Computed properties of Cd4HgSeTe4 (Imm2)

The starting structure is that of CdTe (F-43m), with 1/5 of the Te replaced by Se and 1/5 of the Cd replaced by Hg in one ordered arrangement.

How was it computed?
The geometry is from HSE06 (our DFT code, 420 eV cutoff) under symmetry constraints. Single-point runs followed with r2SCAN+SOC (our DFT code). Values from r2SCAN (our DFT code) follow a separate relaxation.

Computing times, on virtual CPUs of a shared AMD EPYC server
Method | k-points | One run
HSE06 (our DFT code) | 5×5×5 | 1.7 min on 8 CPUs
r2SCAN (our DFT code) | 5×5×5 | 2.5 min on 2 CPUs
TASK (VASP) | 5×5×5 | not given
r2SCAN+SOC (our DFT code) | 5×5×5 | 1.9 min on 4 CPUs
HSE12 (our DFT code) | 4×4×4 | 2.2 min on 6 CPUs
One run is the wall time to compute the 10-atom cell from scratch, at fixed geometry with those k-points, plus any analysis of its bands, orbitals and charges, which differs between methods. Semilocal runs correct the energies, forces and stresses of HSE12 (our DFT code) for a coarse k-mesh, and a single run's time leaves them out.

Where are the atoms?
Orthorhombic, Imm2 (No. 44), with a = 4.593 Å, b = 22.954 Å, c = 6.460 Å
Se 2a (0, 0, 0.251)
Cd 4d (0, 0.2993, 0.004), 4d (0, 0.0935, 0.006)
Te 4d (0, 0.1972, 0.249), 4d (0, 0.4022, 0.249)
Hg 2b (1/2, 0, 0.482)

Hg has 2 Se at 2.74 and 2 Te at 2.83 Å.

What is known of its stability?
At 0 K, PBEsol in our DFT code finds no imaginary vibration at the zone centre.

What does the calculation predict?
Band gap (eV): HSE06 gives 1.00, r2SCAN gives 0.62, r2SCAN+SOC gives 0.41
Formation energy (eV/atom): HSE06 gives −0.548, r2SCAN gives −0.511
Volume per atom (Å³): HSE06 gives 34.06, r2SCAN gives 34.00
Harmonic-mean electron mass (m_e): r2SCAN gives 0.063, r2SCAN+SOC gives 0.052
Harmonic-mean hole mass (m_e): r2SCAN gives 0.19, r2SCAN+SOC gives 0.13

In HSE06 the gap is direct. PBEsol in our DFT code disagrees on the formation energy, giving −0.352 eV/atom. The hybrid HSE12 in our DFT code disagrees on the band gap, giving 1.26 eV.